Relaxed structures: YPtSb

In YPtSb, one Y atom in 8 was replaced by Sc, Zr or Hf. All runs used one cell of 24 atoms, in which the atoms and the lattice relaxed.

Sc substituting for Y in YPtSb (F-43m), 1 in 8, relaxed in PBE:
{"group": "F-43m", "cell": {"a": 13.182}, "sites": [["Pt", "16e", 0.125, 0.125, 0.125], ["Pt", "16e", 0.1291, 0.1291, 0.6291], ["Sb", "4a", 0, 0, 0], ["Sb", "4b", 0, 0, 0.5], ["Sb", "24g", 0.0015, 0.25, 0.75], ["Sc", "4d", 0.25, 0.25, 0.75], ["Y", "4c", 0.25, 0.25, 0.25], ["Y", "24f", 0, 0, 0.2503]]}

Zr substituting for Y in YPtSb (F-43m), 1 in 8, relaxed in PBE:
{"group": "F-43m", "cell": {"a": 13.206}, "sites": [["Pt", "16e", 0.1247, 0.1247, 0.1247], ["Pt", "16e", 0.1309, 0.1309, 0.6309], ["Sb", "4a", 0, 0, 0], ["Sb", "4b", 0, 0, 0.5], ["Sb", "24g", 0.0004, 0.25, 0.25], ["Y", "4c", 0.25, 0.25, 0.25], ["Y", "24f", 0, 0, 0.2504], ["Zr", "4d", 0.25, 0.25, 0.75]]}

Hf substituting for Y in YPtSb (F-43m), 1 in 8, relaxed in PBE:
{"group": "F-43m", "cell": {"a": 13.204}, "sites": [["Hf", "4d", 0.25, 0.25, 0.75], ["Pt", "16e", 0.1247, 0.1247, 0.1247], ["Pt", "16e", 0.1323, 0.1323, 0.6323], ["Sb", "4a", 0, 0, 0], ["Sb", "4b", 0, 0, 0.5], ["Sb", "24g", 0.0006, 0.25, 0.25], ["Y", "4c", 0.25, 0.25, 0.25], ["Y", "24f", 0, 0, 0.2507]]}
